Relaxed structures: CrSi2

One point defect at a time was put into CrSi2: Cr-on-Si antisite; Cr vacancy; Si-on-Cr antisite. The perfect cell has 36 atoms. Its lattice was held, and the atoms relaxed.

CrSi2 (Fddd), relaxed in N12 (VASP):
{"group": "Fddd", "origin": 2, "cell": {"a": 4.379, "b": 7.765, "c": 8.334}, "sites": [["Cr", "8b", 0.125, 0.125, 0.625], ["Si", "16f", 0.125, 0.2916, 0.125]]}

A neutral Cr-on-Si antisite in CrSi2 (Fddd), 36-atom cell, spin-polarized, relaxed in r2SCAN (VASP) (doubtful):
36
Lattice="0 7.5916 0 6.5244 0 4.2063 6.5244 0 -4.2063" pbc="T T T"
Si 6.536 1.289 -4.18
Cr 6.534 3.824 -4.186
Si 6.539 6.362 -4.19
Cr 7.612 0.563 -2.103
Cr 5.389 1.918 -2.092
Si 7.612 3.079 -2.103
Si 5.431 4.428 -2.102
Cr 7.612 5.657 -2.103
Si 5.428 6.991 -2.092
Cr 2.215 7.568 -0.064
Cr 10.874 0 0
Si 4.35 1.248 0
Si 8.688 1.289 -0.026
Si 2.175 2.494 0.014
Si 6.524 2.494 -0.014
Si 10.874 2.541 0
Cr 4.35 3.803 0
Cr 8.689 3.824 -0.02
Si 2.188 5.042 -0.016
Si 6.511 5.042 0.016
Si 10.874 5.08 0
Si 4.35 6.309 0
Si 8.685 6.362 -0.016
Cr 6.485 7.568 0.064
Si 5.447 0.65 2.129
Si 9.777 0.65 2.078
Cr 3.31 1.918 2.092
Cr 7.612 1.919 2.103
Si 5.446 3.178 2.102
Si 9.777 3.178 2.104
Si 3.268 4.428 2.102
Si 7.612 4.426 2.103
Cr 5.437 5.688 2.12
Cr 9.787 5.688 2.087
Si 3.271 6.991 2.092
Si 7.612 6.953 2.103

A neutral Cr-on-Si antisite in CrSi2 (Fddd), 36-atom cell, spin-polarized, relaxed in PBEsol (VASP):
36
Lattice="0 7.5963 0 6.5359 0 4.1977 6.5359 0 -4.1977" pbc="T T T"
Si 6.548 1.288 -4.156
Cr 6.542 3.817 -4.191
Si 6.548 6.353 -4.179
Cr 7.625 0.551 -2.099
Cr 5.404 1.915 -2.078
Si 7.625 3.086 -2.099
Si 5.45 4.433 -2.1
Si 9.801 4.433 -2.098
Cr 7.625 5.679 -2.099
Si 5.452 7.004 -2.094
Si 4.357 1.252 0
Si 8.702 1.288 -0.042
Si 2.174 2.503 0.011
Si 6.54 2.503 -0.011
Si 10.893 2.532 0
Cr 4.357 3.805 0
Cr 8.709 3.817 -0.007
Si 2.187 5.048 -0.012
Si 6.527 5.048 0.012
Si 10.893 5.08 0
Si 4.357 6.319 0
Si 8.703 6.353 -0.019
Cr 2.204 7.58 -0.047
Cr 6.51 7.58 0.047
Cr 10.893 7.589 0
Si 5.455 0.644 2.127
Si 9.796 0.644 2.071
Cr 3.31 1.915 2.078
Cr 7.625 1.908 2.099
Si 5.453 3.179 2.099
Si 9.797 3.179 2.099
Si 7.625 4.43 2.099
Cr 5.446 5.702 2.104
Cr 9.805 5.702 2.093
Si 3.262 7.004 2.094
Si 7.625 6.961 2.099

A neutral Cr-on-Si antisite in CrSi2 (Fddd), 36-atom cell, spin-polarized, relaxed in N12 (VASP):
36
Lattice="0 7.7649 0 6.5681 0 4.1669 6.5681 0 -4.1669" pbc="T T T"
Cr 6.578 3.902 -4.153
Si 6.589 1.313 -4.12
Si 6.581 6.511 -4.144
Cr 7.663 0.527 -2.083
Cr 5.426 1.957 -2.064
Si 7.663 3.101 -2.083
Si 5.485 4.544 -2.086
Si 9.841 4.544 -2.081
Cr 7.663 5.812 -2.083
Si 5.481 7.165 -2.078
Cr 2.221 7.749 -0.06
Si 4.379 1.265 0
Si 8.736 1.313 -0.047
Si 2.19 2.566 0.01
Si 6.567 2.566 -0.01
Si 10.947 2.596 0
Cr 4.379 3.898 0
Cr 8.748 3.902 -0.014
Si 2.196 5.148 -0.01
Si 6.562 5.148 0.01
Si 10.947 5.187 0
Si 4.379 6.47 0
Si 8.745 6.511 -0.023
Cr 10.947 7.755 0
Cr 6.537 7.749 0.06
Si 9.841 0.674 2.047
Si 5.485 0.674 2.12
Cr 3.331 1.957 2.064
Cr 7.663 1.958 2.083
Si 5.478 3.245 2.085
Si 9.848 3.245 2.082
Si 7.663 4.538 2.083
Cr 5.472 5.827 2.092
Cr 9.854 5.827 2.074
Si 7.663 7.101 2.083
Si 3.276 7.165 2.078

A neutral Cr vacancy in CrSi2 (Fddd), 36-atom cell, relaxed in r2SCAN (VASP):
{"group": "C222", "cell": {"a": 8.413, "b": 13.049, "c": 7.592}, "sites": [["Cr", "2a", 0, 0, 0], ["Cr", "4g", 0, 0.3337, 0], ["Cr", "4h", 0, 0.1673, 0.5], ["Cr", "4k", 0.25, 0.25, 0.2474], ["Cr", "8l", 0.2495, 0.0841, 0.7497], ["Si", "4i", 0, 0, 0.3332], ["Si", "4j", 0, 0.5, 0.1661], ["Si", "4k", 0.25, 0.25, 0.5839], ["Si", "4k", 0.25, 0.25, 0.9175], ["Si", "8l", 0.0008, 0.1676, 0.1676], ["Si", "8l", 0.0031, 0.3343, 0.6647], ["Si", "8l", 0.2417, 0.4189, 0.4236], ["Si", "8l", 0.2493, 0.0833, 0.0853]]}

A neutral Cr vacancy in CrSi2 (Fddd), 36-atom cell, relaxed in PBEsol (VASP):
{"group": "C222", "cell": {"a": 8.395, "b": 13.072, "c": 7.596}, "sites": [["Cr", "2a", 0, 0, 0], ["Cr", "4g", 0, 0.3338, 0], ["Cr", "4h", 0, 0.1673, 0.5], ["Cr", "4k", 0.25, 0.25, 0.2473], ["Cr", "8l", 0.2494, 0.084, 0.7495], ["Si", "4i", 0, 0, 0.3332], ["Si", "4j", 0, 0.5, 0.1674], ["Si", "4k", 0.25, 0.25, 0.5832], ["Si", "4k", 0.25, 0.25, 0.9174], ["Si", "8l", 0.0009, 0.1676, 0.168], ["Si", "8l", 0.0032, 0.3342, 0.6649], ["Si", "8l", 0.2413, 0.4191, 0.4235], ["Si", "8l", 0.2493, 0.0833, 0.0849]]}

A neutral Cr vacancy in CrSi2 (Fddd), 36-atom cell, relaxed in N12 (VASP):
{"group": "C222", "cell": {"a": 8.334, "b": 13.136, "c": 7.765}, "sites": [["Cr", "2a", 0, 0, 0], ["Cr", "4g", 0, 0.3342, 0], ["Cr", "4h", 0, 0.1676, 0.5], ["Cr", "4k", 0.25, 0.25, 0.2455], ["Cr", "8l", 0.2495, 0.0837, 0.7475], ["Si", "4i", 0, 0, 0.3353], ["Si", "4j", 0, 0.5, 0.1676], ["Si", "4k", 0.25, 0.25, 0.5836], ["Si", "4k", 0.25, 0.25, 0.916], ["Si", "8l", 0.0011, 0.1677, 0.1681], ["Si", "8l", 0.0023, 0.3352, 0.6628], ["Si", "8l", 0.2383, 0.4204, 0.4243], ["Si", "8l", 0.249, 0.0833, 0.087]]}

A neutral Si-on-Cr antisite in CrSi2 (Fddd), 36-atom cell, relaxed in r2SCAN (VASP):
{"group": "C222", "cell": {"a": 8.413, "b": 13.049, "c": 7.592}, "sites": [["Cr", "2a", 0, 0, 0], ["Cr", "4g", 0, 0.3341, 0], ["Cr", "4h", 0, 0.1697, 0.5], ["Cr", "4k", 0.25, 0.25, 0.2485], ["Cr", "8l", 0.2476, 0.0845, 0.7515], ["Si", "2c", 0, 0.5, 0.5], ["Si", "4i", 0, 0, 0.3325], ["Si", "4j", 0, 0.5, 0.1594], ["Si", "4k", 0.25, 0.25, 0.5849], ["Si", "4k", 0.25, 0.25, 0.9185], ["Si", "8l", 0.0006, 0.167, 0.1669], ["Si", "8l", 0.0009, 0.3338, 0.671], ["Si", "8l", 0.2481, 0.083, 0.0846], ["Si", "8l", 0.2487, 0.084, 0.418]]}

A neutral Si-on-Cr antisite in CrSi2 (Fddd), 36-atom cell, relaxed in PBEsol (VASP):
{"group": "C222", "cell": {"a": 8.395, "b": 13.072, "c": 7.596}, "sites": [["Cr", "2a", 0, 0, 0], ["Cr", "4g", 0, 0.3342, 0], ["Cr", "4h", 0, 0.1697, 0.5], ["Cr", "4k", 0.25, 0.25, 0.248], ["Cr", "8l", 0.2476, 0.0845, 0.7516], ["Si", "2c", 0, 0.5, 0.5], ["Si", "4i", 0, 0, 0.3322], ["Si", "4j", 0, 0.5, 0.1596], ["Si", "4k", 0.25, 0.25, 0.5844], ["Si", "4k", 0.25, 0.25, 0.9184], ["Si", "8l", 0.0005, 0.1669, 0.1671], ["Si", "8l", 0.0008, 0.3333, 0.672], ["Si", "8l", 0.2481, 0.083, 0.0841], ["Si", "8l", 0.2484, 0.0841, 0.418]]}

A neutral Si-on-Cr antisite in CrSi2 (Fddd), 36-atom cell, relaxed in N12 (VASP):
{"group": "C222", "cell": {"a": 8.334, "b": 13.136, "c": 7.765}, "sites": [["Cr", "2a", 0, 0, 0], ["Cr", "4g", 0, 0.3342, 0], ["Cr", "4h", 0, 0.1706, 0.5], ["Cr", "4k", 0.25, 0.25, 0.2468], ["Cr", "8l", 0.2477, 0.0845, 0.751], ["Si", "2c", 0, 0.5, 0.5], ["Si", "4i", 0, 0, 0.3339], ["Si", "4j", 0, 0.5, 0.1561], ["Si", "4k", 0.25, 0.25, 0.5853], ["Si", "4k", 0.25, 0.25, 0.9174], ["Si", "8l", 0.0002, 0.3331, 0.6723], ["Si", "8l", 0.0003, 0.1669, 0.1659], ["Si", "8l", 0.2477, 0.083, 0.0862], ["Si", "8l", 0.2484, 0.0842, 0.4176]]}
